Relaxed structures: In2Se3

Biaxial strain was applied to In2Se3 in the (0001) plane. Positive strain is tensile. The atoms and the rest of the lattice relaxed, so that the only stress is the imposed one.

In2Se3 (R-3m), -1.5% biaxial strain in the (0001) plane, relaxed in PBE+D3(BJ) (GPAW):
{"group": "R-3m", "cell": {"a": 3.911, "c": 27.633}, "sites": [["In", "6c", 0, 0, 0.4006], ["Se", "3a", 0, 0, 0], ["Se", "6c", 0, 0, 0.2162]]}

In2Se3 (R-3m), +1.5% biaxial strain in the (0001) plane, relaxed in PBE+D3(BJ) (GPAW):
{"group": "R-3m", "cell": {"a": 4.03, "c": 26.779}, "sites": [["In", "6c", 0, 0, 0.4017], ["Se", "3a", 0, 0, 0], ["Se", "6c", 0, 0, 0.2158]]}

In2Se3 (R-3m), +3% biaxial strain in the (0001) plane, relaxed in PBE+D3(BJ) (GPAW):
{"group": "R-3m", "cell": {"a": 4.09, "c": 26.327}, "sites": [["In", "6c", 0, 0, 0.4023], ["Se", "3a", 0, 0, 0], ["Se", "6c", 0, 0, 0.2154]]}

In2Se3 (R-3m), +3% biaxial strain in the (0001) plane, other dimensions held, relaxed in PBE+D3(BJ) (GPAW):
{"group": "R-3m", "cell": {"a": 4.09, "c": 27.218}, "sites": [["In", "6c", 0, 0, 0.4009], ["Se", "3a", 0, 0, 0], ["Se", "6c", 0, 0, 0.2181]]}
